Monoclinic SnPb3Si4C5Ge3 from first principles

SnPb3Si4C5Ge3 was built from Sn4Si4C5Ge3 (Pm; itself made from SiC by substitution) by replacing 75% of the Sn by Pb in an ordered pattern.

Method
Our DFT code relaxed the cell in r2SCAN, with our DFT code's soft PAW datasets, plane waves to 500 eV, Gaussian smearing of 0.1 eV. A copy was also relaxed with the machine-learned potential MACE-MPA-0.

Computing times, on virtual CPUs of a shared Intel Xeon (Granite Rapids) server
Method | k-points | One run
r2SCAN (our DFT code) | 5×9×3 | 3.8 min on 2 CPUs
r2SCAN (VASP) | 5×9×3 | not given
MACE-MPA-0 | n/a | under 1 s on 1 CPU
One run is the wall time to compute the 16-atom cell from scratch, at fixed geometry with those k-points, plus any analysis of its bands, orbitals and charges, which differs between methods.

The formation energy's elemental references include diamond-cubic C. The density of states is a broadened average over interpolated bands, and can be 20% or more from the value at the Fermi level itself.

Structure
The crystal is monoclinic (Pm). Its primitive cell in POSCAR format:
SnPb3Si4C5Ge3
1.0
0 0.0582 6.6392
3.4718 0 0
0 12.5037 0.1346
C Si Ge Pb Sn
5 4 3 3 1
Direct
0.374 0.5 0.4317
0.353 0.5 0.9139
0.2288 0 0.7148
0.7577 0 0.4224
0.8417 0 0.9325
0.3395 0.5 0.2865
0.3297 0.5 0.7632
0.8077 0 0.2759
0.6447 0.5 0.465
0.1436 0 0.2135
0.6421 0.5 0.1886
0.6365 0.5 0.658
0.1704 0 0.5088
0.1756 0 0.9931
0.8908 0 0.753
0.6641 0.5 0.9791

Properties
Method | Formation energy (eV/atom) | Volume per atom (Å³) | Bulk modulus (GPa) | Density of states within 0.4 eV of E_F (states/eV per atom)
r2SCAN | 0.614 | 18.01 | n/a | 0.19
MACE-MPA-0 | 0.580 | 18.01 | 73 | n/a

It has no band gap in r2SCAN.

Stability
At 0 K, MACE-MPA-0 finds a vibration that is very soft or unstable. In r2SCAN it is unstable against its elements.